Computed properties of Zr6TiTe2 (P-62m)

Zr6TiTe2 was modelled from Zr6FeTe2 (P-62m) by replacing Fe by Ti.

PBEsol: plane-wave DFT (GPAW), gave the structure
SevenNet-0: machine-learned potential, relaxed for itself
RPBE: plane-wave DFT (VASP), relaxed for itself

Computing times, on virtual CPUs of a shared server
Method | k-points | One run
PBEsol (GPAW) | 5×5×9 | 3.1 min on 6 CPUs
RPBE (VASP) | 5×5×9 | not given
rSCAN (GPAW) | 5×5×9 | 18 min on 8 CPUs
SevenNet-0 | n/a | under 1 s on 1 CPU
One run is the wall time to compute the 9-atom cell from scratch, at fixed geometry with those k-points, plus any analysis of its bands, orbitals and charges, which differs between methods.

The density of states is a broadened average over interpolated bands, and can be 20% or more from the value at the Fermi level itself.

Property | PBEsol | SevenNet-0 | RPBE
Formation energy (eV/atom) | −0.485 | −0.424 | −0.389
Volume per atom (Å³) | 21.23 | 22.40 | 22.68
Bulk modulus (GPa) | n/a | 86 | n/a
Density of states at E_F (states/eV per atom) | 0.81 | n/a | 0.91

It has no band gap in PBEsol, and the states at the Fermi level are mainly Zr d.

At 0 K, SevenNet-0 finds no imaginary vibration in a supercell of 18 atoms.

The crystal is hexagonal (P-62m). Its primitive cell in fractional coordinates:
a, b, c = 7.712, 7.712, 3.71 Å; α, β, γ = 90°, 90°, 120°
Ti 0 0 0
Zr 0.7513 0.7513 0.5
Zr 0 0.5913 0
Zr 0.2487 0 0.5
Zr 0 0.2487 0.5
Zr 0.5913 0 0
Zr 0.4087 0.4087 0
Te 0.6667 0.3333 0.5
Te 0.3333 0.6667 0.5